Relaxed structures: ZrTiN2

One point defect at a time was put into ZrTiN2: N vacancy; Zr vacancy; N interstitial. The perfect cell has 28 atoms. Its lattice was held, and the atoms relaxed.

A neutral N interstitial in ZrTiN2 (R-3m), 28-atom cell, relaxed in PBE (VASP):
29
Lattice="1.5698 -4.5317 5.1013 -3.1397 -3.6254 -5.1013 4.7095 -0.9063 -5.1013" pbc="T T T"
N 1.565 -4.527 -6.461
N 3.454 -2.361 -6.548
Zr 1.528 -6.329 -5.097
Zr 0.005 -3.586 -5.149
Zr 3.099 -3.709 -5.006
N -0.017 -5.387 -3.755
N -1.614 -2.75 -3.822
N 1.617 -2.741 -3.789
N 4.692 -2.606 -3.8
N 1.586 -8.088 -3.721
N 3.117 -5.471 -3.728
Ti 0.173 -1.9 -2.659
Ti -0.057 -7.205 -2.553
Ti -1.568 -4.461 -2.58
Ti 1.57 -4.537 -2.553
Ti 4.754 -4.257 -2.629
Ti 3.145 -1.737 -2.588
Ti 3.165 -7.182 -2.499
N -1.58 -6.255 -1.353
N 1.535 -6.305 -1.355
N 4.379 -5.705 -1.386
N 0.03 -3.649 -1.367
N 3.102 -3.531 -1.364
N 1.578 -0.872 -1.373
Zr 6.199 -5.446 -0.067
Zr -0.018 -5.426 0.03
Zr 1.55 -2.674 -0.008
Zr 3.016 -5.336 0.126
N 1.464 -4.46 1.444
